Relaxed structures: La2Pt4PdGa3

In La2Pt4PdGa3, one Ga atom in 9 (8-fold site) was replaced by Zn or Pb. All runs used one cell of 30 atoms, in which the atoms and the lattice relaxed.

La2Pt4PdGa3 (C222), relaxed in r2SCAN:
{"group": "C222", "cell": {"a": 5.852, "b": 5.862, "c": 11.324}, "sites": [["Ga", "2b", 0, 0.5, 0], ["Ga", "4k", 0.25, 0.25, 0.627], ["La", "4k", 0.25, 0.25, 0.2414], ["Pd", "2a", 0, 0, 0], ["Pt", "2c", 0, 0.5, 0.5], ["Pt", "2d", 0, 0, 0.5], ["Pt", "4k", 0.25, 0.25, 0.8471]]}

La2Pt4PdGa3 (C222), relaxed in PBEsol:
{"group": "C222", "cell": {"a": 5.78, "b": 5.791, "c": 11.33}, "sites": [["Ga", "2b", 0, 0.5, 0], ["Ga", "4k", 0.25, 0.25, 0.6284], ["La", "4k", 0.25, 0.25, 0.2411], ["Pd", "2a", 0, 0, 0], ["Pt", "2c", 0, 0.5, 0.5], ["Pt", "2d", 0, 0, 0.5], ["Pt", "4k", 0.25, 0.25, 0.8468]]}

Zn substituting for Ga (8-fold site) in La2Pt4PdGa3 (C222), 1 in 9, relaxed in r2SCAN:
{"group": "C222", "cell": {"a": 5.828, "b": 17.614, "c": 11.333}, "sites": [["Ga", "4g", 0, 0.1602, 0], ["Ga", "4k", 0.25, 0.25, 0.3634], ["Ga", "8l", 0.2499, 0.0858, 0.622], ["La", "4k", 0.25, 0.25, 0.7682], ["La", "8l", 0.2471, 0.4172, 0.2461], ["Pd", "2a", 0, 0, 0], ["Pd", "4g", 0, 0.3479, 0], ["Pt", "2c", 0, 0.5, 0.5], ["Pt", "2d", 0, 0, 0.5], ["Pt", "4h", 0, 0.1702, 0.5], ["Pt", "4h", 0, 0.3297, 0.5], ["Pt", "4k", 0.25, 0.25, 0.1383], ["Pt", "8l", 0.2418, 0.0818, 0.839], ["Zn", "2b", 0, 0.5, 0]]}

Zn substituting for Ga (8-fold site) in La2Pt4PdGa3 (C222), 1 in 9, relaxed in PBEsol:
{"group": "C222", "cell": {"a": 5.764, "b": 17.41, "c": 11.317}, "sites": [["Ga", "4g", 0, 0.1608, 0], ["Ga", "4k", 0.25, 0.25, 0.3631], ["Ga", "8l", 0.2498, 0.0855, 0.6241], ["La", "4k", 0.25, 0.25, 0.7674], ["La", "8l", 0.2472, 0.4173, 0.2453], ["Pd", "2a", 0, 0, 0], ["Pd", "4g", 0, 0.3456, 0], ["Pt", "2c", 0, 0.5, 0.5], ["Pt", "2d", 0, 0, 0.5], ["Pt", "4h", 0, 0.1698, 0.5], ["Pt", "4h", 0, 0.3302, 0.5], ["Pt", "4k", 0.25, 0.25, 0.1402], ["Pt", "8l", 0.2432, 0.0818, 0.8405], ["Zn", "2b", 0, 0.5, 0]]}

Pb substituting for Ga (8-fold site) in La2Pt4PdGa3 (C222), 1 in 9, relaxed in r2SCAN:
{"group": "C222", "cell": {"a": 5.838, "b": 17.544, "c": 11.565}, "sites": [["Ga", "4g", 0, 0.1689, 0], ["Ga", "4k", 0.25, 0.25, 0.3785], ["Ga", "8l", 0.249, 0.0823, 0.6265], ["La", "4k", 0.25, 0.25, 0.753], ["La", "8l", 0.2489, 0.416, 0.243], ["Pb", "2b", 0, 0.5, 0], ["Pd", "2a", 0, 0, 0], ["Pd", "4g", 0, 0.323, 0], ["Pt", "2c", 0, 0.5, 0.5], ["Pt", "2d", 0, 0, 0.5], ["Pt", "4h", 0, 0.1654, 0.5], ["Pt", "4h", 0, 0.3346, 0.5], ["Pt", "4k", 0.25, 0.25, 0.1648], ["Pt", "8l", 0.2338, 0.0909, 0.8419]]}

Pb substituting for Ga (8-fold site) in La2Pt4PdGa3 (C222), 1 in 9, relaxed in PBEsol:
{"group": "C222", "cell": {"a": 5.763, "b": 17.313, "c": 11.578}, "sites": [["Ga", "4g", 0, 0.1686, 0], ["Ga", "4k", 0.25, 0.25, 0.3753], ["Ga", "8l", 0.2488, 0.0827, 0.6272], ["La", "4k", 0.25, 0.25, 0.7544], ["La", "8l", 0.2477, 0.4163, 0.2431], ["Pb", "2b", 0, 0.5, 0], ["Pd", "2a", 0, 0, 0], ["Pd", "4g", 0, 0.3255, 0], ["Pt", "2c", 0, 0.5, 0.5], ["Pt", "2d", 0, 0, 0.5], ["Pt", "4h", 0, 0.1661, 0.5], ["Pt", "4h", 0, 0.334, 0.5], ["Pt", "4k", 0.25, 0.25, 0.1625], ["Pt", "8l", 0.2339, 0.0902, 0.8408]]}
